Computed properties of TaNbHf2Se6Te2 (P3m1)

This crystal was derived from TaPtSe3Te (P3m1; itself made from PtSe2 by substitution) by making a 2 + 2 superlattice of Ta and Nb (0001) planes (on the ordered crystal's own axes), then replacing Pt by Hf.

The geometry is from r2SCAN+rVV10 (500 eV cutoff) under symmetry constraints. Single-point runs followed with the hybrid HSE06. Values from rVV10 follow a separate relaxation.

Computing times, on virtual CPUs of a shared AMD EPYC server
Method | k-points | One run
r2SCAN+rVV10 | 10×10×1 | 2.5 min on 4 CPUs
rVV10 | 10×10×1 | 2.8 min on 2 CPUs
HSE06 | 10×10×1 | 3.1 min on 16 CPUs
One run is the wall time to compute the 24-atom cell from scratch, at fixed geometry with those k-points, plus any analysis of its bands, orbitals and charges, which differs between methods.

HSE06 tends to make a metal's bands too wide and its moments too large, so a GGA is often nearer to measurement. The density of states is a broadened average over interpolated bands, and can be 20% or more from the value at the Fermi level itself.

The crystal is trigonal (P3m1). Its primitive cell in extended XYZ format, in Å:
24
Lattice="3.6716 0 0 -1.8358 3.1797 0 0 0 51.2026" pbc="T T T"
Se 1.836 1.06 4.88
Se 1.836 1.06 17.686
Se 1.836 1.06 30.491
Se 1.836 1.06 43.287
Se 1.836 1.06 11.071
Se 1.836 1.06 23.875
Se 1.836 1.06 36.703
Se 1.836 1.06 49.5
Se 0 2.12 8.071
Se 0 2.12 20.875
Se 0 2.12 33.682
Se 0 2.12 46.478
Te 0 2.12 1.657
Te 0 2.12 14.46
Te 0 2.12 27.264
Te 0 2.12 40.063
Nb 0 0 12.602
Nb 0 0 25.406
Ta 0 0 38.224
Ta 0 0 51.021
Hf 0 0 6.48
Hf 0 0 19.283
Hf 0 0 32.087
Hf 0 0 44.885

Method | Formation energy (eV/atom) | Volume per atom (Å³) | Density of states within 0.4 eV of E_F (states/eV per atom)
r2SCAN+rVV10 | −1.101 | 24.91 | 0.38
HSE06 | n/a | n/a | 0.33
rVV10 | −0.884 | 25.53 | 0.41

It has no band gap in r2SCAN+rVV10. It has none in HSE06 either.